Crystal record: YGaAl2N4 (Pm)

This crystal was built from InGaAl2N4 (Pm; itself made from GaAl3N4 by substitution) by replacing In by Y.

Method
PBEsol: plane-wave DFT (VASP), gave the structure
G0W0@PBE: many-body GW (VASP), at the PBEsol geometry
MACE-MPA-0: machine-learned potential, relaxed for itself

Computing times, on virtual CPUs of a shared server
Method | k-points | One run
PBEsol (VASP) | 5×9×5 | 1.9 min on 1 CPU
HSEsol (VASP) | 3×5×3 | 5.7 min on 4 CPUs
G0W0@PBE (VASP) | 3×4×2 | 9.6 min on 16 CPUs
MACE-MPA-0 | n/a | under 1 s on 1 CPU
One run is the wall time to compute the 8-atom cell from scratch, at fixed geometry with those k-points, plus any analysis of its bands, orbitals and charges, which differs between methods.

The G0W0@PBE gap is rough, as its k-mesh is coarse.

Properties
Property | Method and value
Band gap (eV) | PBEsol gives 2.07, G0W0@PBE gives 3.22
Formation energy (eV/atom) | PBEsol gives −1.172, MACE-MPA-0 gives −1.104
Volume per atom (Å³) | PBEsol gives 12.37, MACE-MPA-0 gives 12.68
Bulk modulus (GPa) | MACE-MPA-0 gives 150
Harmonic-mean electron mass (m_e) | PBEsol gives 0.262
Harmonic-mean hole mass (m_e) | PBEsol gives 2.27

In PBEsol the gap is indirect; the valence edge is mainly N p.

Stability
At 0 K, MACE-MPA-0 finds no imaginary vibration in a supercell of 32 atoms.

Structure
The crystal is monoclinic, Pm (No. 6), with a = 5.253 Å, b = 3.280 Å, c = 5.743 Å, β = 90.7°. Its sites are N 1a (0.124, 0, 0.670), 1b (0.071, 1/2, 0.165), 1b (0.641, 1/2, 0.803), 1a (0.643, 0, 0.365); Al 1b (0.000, 1/2, 0.824), 1a (0.995, 0, 0.343); Ga 1a (0.504, 0, 0.666); Y 1b (0.508, 1/2, 0.163). Y has 4 N at 2.12 to 2.30 Å; Al has 4 N at 1.85 to 1.99 Å; Ga has 4 N at 1.89 to 2.00 Å.